Relaxed structures: PbGe4Se3Te2

Biaxial strain was applied to PbGe4Se3Te2 in the (0001) plane. Positive strain is tensile. Indices refer to the conventional cell of the ordered crystal (R3m). The atoms and the rest of the lattice relaxed, so that the only stress is the imposed one.

PbGe4Se3Te2 (R3m), relaxed in r2SCAN (VASP):
{"group": "R3m", "cell": {"a": 4.108, "c": 54.476}, "sites": [["Ge", "3a", 0, 0, 0.0026], ["Ge", "3a", 0, 0, 0.1925], ["Ge", "3a", 0, 0, 0.3965], ["Ge", "3a", 0, 0, 0.7979], ["Pb", "3a", 0, 0, 0.5925], ["Se", "3a", 0, 0, 0.5026], ["Se", "3a", 0, 0, 0.7068], ["Se", "3a", 0, 0, 0.8965], ["Te", "3a", 0, 0, 0.1036], ["Te", "3a", 0, 0, 0.3085]]}

PbGe4Se3Te2 (R3m), relaxed in PBEsol (VASP):
{"group": "R3m", "cell": {"a": 4.086, "c": 51.443}, "sites": [["Ge", "3a", 0, 0, 0.0042], ["Ge", "3a", 0, 0, 0.1938], ["Ge", "3a", 0, 0, 0.3976], ["Ge", "3a", 0, 0, 0.7999], ["Pb", "3a", 0, 0, 0.5941], ["Se", "3a", 0, 0, 0.5011], ["Se", "3a", 0, 0, 0.7051], ["Se", "3a", 0, 0, 0.8945], ["Te", "3a", 0, 0, 0.1025], ["Te", "3a", 0, 0, 0.3072]]}

PbGe4Se3Te2 (R3m), relaxed in LDA (Quantum ESPRESSO):
{"group": "R3m", "cell": {"a": 4.053, "c": 50.887}, "sites": [["Ge", "3a", 0, 0, 0.0041], ["Ge", "3a", 0, 0, 0.1941], ["Ge", "3a", 0, 0, 0.3976], ["Ge", "3a", 0, 0, 0.8], ["Pb", "3a", 0, 0, 0.5942], ["Se", "3a", 0, 0, 0.5012], ["Se", "3a", 0, 0, 0.7049], ["Se", "3a", 0, 0, 0.8946], ["Te", "3a", 0, 0, 0.1024], ["Te", "3a", 0, 0, 0.307]]}

PbGe4Se3Te2 (R3m), relaxed in optB88-vdW (CP2K):
{"group": "R3m", "cell": {"a": 4.194, "c": 55.064}, "sites": [["Ge", "3a", 0, 0, 0.0025], ["Ge", "3a", 0, 0, 0.1929], ["Ge", "3a", 0, 0, 0.3963], ["Ge", "3a", 0, 0, 0.7986], ["Pb", "3a", 0, 0, 0.5928], ["Se", "3a", 0, 0, 0.5026], ["Se", "3a", 0, 0, 0.7062], ["Se", "3a", 0, 0, 0.8966], ["Te", "3a", 0, 0, 0.1038], ["Te", "3a", 0, 0, 0.3079]]}

PbGe4Se3Te2 (R3m), -1.2% biaxial strain in the (0001) plane, relaxed in r2SCAN (VASP):
{"group": "R3m", "cell": {"a": 4.058, "c": 55.447}, "sites": [["Ge", "3a", 0, 0, 0.0026], ["Ge", "3a", 0, 0, 0.1923], ["Ge", "3a", 0, 0, 0.3967], ["Ge", "3a", 0, 0, 0.7977], ["Pb", "3a", 0, 0, 0.5921], ["Se", "3a", 0, 0, 0.5026], ["Se", "3a", 0, 0, 0.7072], ["Se", "3a", 0, 0, 0.8963], ["Te", "3a", 0, 0, 0.1037], ["Te", "3a", 0, 0, 0.3088]]}

PbGe4Se3Te2 (R3m), -1.2% biaxial strain in the (0001) plane, relaxed in PBEsol (VASP):
{"group": "R3m", "cell": {"a": 4.037, "c": 52.089}, "sites": [["Ge", "3a", 0, 0, 0.2002], ["Ge", "3a", 0, 0, 0.6024], ["Ge", "3a", 0, 0, 0.8063], ["Ge", "3a", 0, 0, 0.9958], ["Pb", "3a", 0, 0, 0.4061], ["Se", "3a", 0, 0, 0.1055], ["Se", "3a", 0, 0, 0.2948], ["Se", "3a", 0, 0, 0.4989], ["Te", "3a", 0, 0, 0.6926], ["Te", "3a", 0, 0, 0.8974]]}

PbGe4Se3Te2 (R3m), -1.2% biaxial strain in the (0001) plane, relaxed in optB88-vdW (CP2K):
{"group": "R3m", "cell": {"a": 4.144, "c": 55.922}, "sites": [["Ge", "3a", 0, 0, 0.2015], ["Ge", "3a", 0, 0, 0.6037], ["Ge", "3a", 0, 0, 0.8072], ["Ge", "3a", 0, 0, 0.9975], ["Pb", "3a", 0, 0, 0.4075], ["Se", "3a", 0, 0, 0.1035], ["Se", "3a", 0, 0, 0.2937], ["Se", "3a", 0, 0, 0.4974], ["Te", "3a", 0, 0, 0.692], ["Te", "3a", 0, 0, 0.8961]]}

PbGe4Se3Te2 (R3m), +1.2% biaxial strain in the (0001) plane, relaxed in r2SCAN (VASP):
{"group": "R3m", "cell": {"a": 4.157, "c": 53.677}, "sites": [["Ge", "3a", 0, 0, 0.2019], ["Ge", "3a", 0, 0, 0.6036], ["Ge", "3a", 0, 0, 0.8074], ["Ge", "3a", 0, 0, 0.9974], ["Pb", "3a", 0, 0, 0.4074], ["Se", "3a", 0, 0, 0.1035], ["Se", "3a", 0, 0, 0.2934], ["Se", "3a", 0, 0, 0.4973], ["Te", "3a", 0, 0, 0.6917], ["Te", "3a", 0, 0, 0.8964]]}

PbGe4Se3Te2 (R3m), +1.2% biaxial strain in the (0001) plane, relaxed in PBEsol (VASP):
{"group": "R3m", "cell": {"a": 4.135, "c": 50.806}, "sites": [["Ge", "3a", 0, 0, 0.0042], ["Ge", "3a", 0, 0, 0.1939], ["Ge", "3a", 0, 0, 0.3976], ["Ge", "3a", 0, 0, 0.8], ["Pb", "3a", 0, 0, 0.5942], ["Se", "3a", 0, 0, 0.5011], ["Se", "3a", 0, 0, 0.7049], ["Se", "3a", 0, 0, 0.8946], ["Te", "3a", 0, 0, 0.1024], ["Te", "3a", 0, 0, 0.307]]}

PbGe4Se3Te2 (R3m), +1.2% biaxial strain in the (0001) plane, relaxed in optB88-vdW (CP2K):
{"group": "R3m", "cell": {"a": 4.245, "c": 54.277}, "sites": [["Ge", "3a", 0, 0, 0.0025], ["Ge", "3a", 0, 0, 0.1929], ["Ge", "3a", 0, 0, 0.3963], ["Ge", "3a", 0, 0, 0.7987], ["Pb", "3a", 0, 0, 0.5929], ["Se", "3a", 0, 0, 0.5026], ["Se", "3a", 0, 0, 0.706], ["Se", "3a", 0, 0, 0.8966], ["Te", "3a", 0, 0, 0.1037], ["Te", "3a", 0, 0, 0.3077]]}

PbGe4Se3Te2 (R3m), +2.4% biaxial strain in the (0001) plane, relaxed in r2SCAN (VASP):
{"group": "R3m", "cell": {"a": 4.206, "c": 52.941}, "sites": [["Ge", "3a", 0, 0, 0.2018], ["Ge", "3a", 0, 0, 0.6036], ["Ge", "3a", 0, 0, 0.8074], ["Ge", "3a", 0, 0, 0.9974], ["Pb", "3a", 0, 0, 0.4072], ["Se", "3a", 0, 0, 0.1034], ["Se", "3a", 0, 0, 0.2935], ["Se", "3a", 0, 0, 0.4973], ["Te", "3a", 0, 0, 0.6919], ["Te", "3a", 0, 0, 0.8965]]}

PbGe4Se3Te2 (R3m), +2.4% biaxial strain in the (0001) plane, relaxed in PBEsol (VASP):
{"group": "R3m", "cell": {"a": 4.184, "c": 50.194}, "sites": [["Ge", "3a", 0, 0, 0.0043], ["Ge", "3a", 0, 0, 0.1939], ["Ge", "3a", 0, 0, 0.3975], ["Ge", "3a", 0, 0, 0.8001], ["Pb", "3a", 0, 0, 0.5943], ["Se", "3a", 0, 0, 0.5011], ["Se", "3a", 0, 0, 0.7048], ["Se", "3a", 0, 0, 0.8946], ["Te", "3a", 0, 0, 0.1024], ["Te", "3a", 0, 0, 0.3069]]}

PbGe4Se3Te2 (R3m), +2.4% biaxial strain in the (0001) plane, relaxed in LDA (Quantum ESPRESSO):
{"group": "R3m", "cell": {"a": 4.15, "c": 49.689}, "sites": [["Ge", "3a", 0, 0, 0.0042], ["Ge", "3a", 0, 0, 0.1941], ["Ge", "3a", 0, 0, 0.3976], ["Ge", "3a", 0, 0, 0.8002], ["Pb", "3a", 0, 0, 0.5943], ["Se", "3a", 0, 0, 0.5012], ["Se", "3a", 0, 0, 0.7047], ["Se", "3a", 0, 0, 0.8947], ["Te", "3a", 0, 0, 0.1024], ["Te", "3a", 0, 0, 0.3067]]}

PbGe4Se3Te2 (R3m), +2.4% biaxial strain in the (0001) plane, relaxed in optB88-vdW (CP2K):
{"group": "R3m", "cell": {"a": 4.295, "c": 53.531}, "sites": [["Ge", "3a", 0, 0, 0.0025], ["Ge", "3a", 0, 0, 0.193], ["Ge", "3a", 0, 0, 0.3963], ["Ge", "3a", 0, 0, 0.7988], ["Pb", "3a", 0, 0, 0.593], ["Se", "3a", 0, 0, 0.5026], ["Se", "3a", 0, 0, 0.7059], ["Se", "3a", 0, 0, 0.8966], ["Te", "3a", 0, 0, 0.1037], ["Te", "3a", 0, 0, 0.3075]]}

PbGe4Se3Te2 (R3m), +2.4% biaxial strain in the (0001) plane, other dimensions held, relaxed in r2SCAN (VASP):
{"group": "R3m", "cell": {"a": 4.206, "c": 54.498}, "sites": [["Ge", "3a", 0, 0, 0.2024], ["Ge", "3a", 0, 0, 0.6039], ["Ge", "3a", 0, 0, 0.8078], ["Ge", "3a", 0, 0, 0.9978], ["Pb", "3a", 0, 0, 0.4078], ["Se", "3a", 0, 0, 0.1029], ["Se", "3a", 0, 0, 0.2929], ["Se", "3a", 0, 0, 0.497], ["Te", "3a", 0, 0, 0.6914], ["Te", "3a", 0, 0, 0.8961]]}

PbGe4Se3Te2 (R3m), +2.4% biaxial strain in the (0001) plane, other dimensions held, relaxed in PBEsol (VASP):
{"group": "R3m", "cell": {"a": 4.184, "c": 51.445}, "sites": [["Ge", "3a", 0, 0, 0.0037], ["Ge", "3a", 0, 0, 0.1935], ["Ge", "3a", 0, 0, 0.3971], ["Ge", "3a", 0, 0, 0.7995], ["Pb", "3a", 0, 0, 0.5937], ["Se", "3a", 0, 0, 0.5016], ["Se", "3a", 0, 0, 0.7054], ["Se", "3a", 0, 0, 0.8953], ["Te", "3a", 0, 0, 0.1028], ["Te", "3a", 0, 0, 0.3074]]}

PbGe4Se3Te2 (R3m), +2.4% biaxial strain in the (0001) plane, other dimensions held, relaxed in optB88-vdW (CP2K):
{"group": "R3m", "cell": {"a": 4.295, "c": 55.064}, "sites": [["Ge", "3a", 0, 0, 0.0021], ["Ge", "3a", 0, 0, 0.1926], ["Ge", "3a", 0, 0, 0.3959], ["Ge", "3a", 0, 0, 0.7983], ["Pb", "3a", 0, 0, 0.5925], ["Se", "3a", 0, 0, 0.5029], ["Se", "3a", 0, 0, 0.7064], ["Se", "3a", 0, 0, 0.8971], ["Te", "3a", 0, 0, 0.1041], ["Te", "3a", 0, 0, 0.308]]}
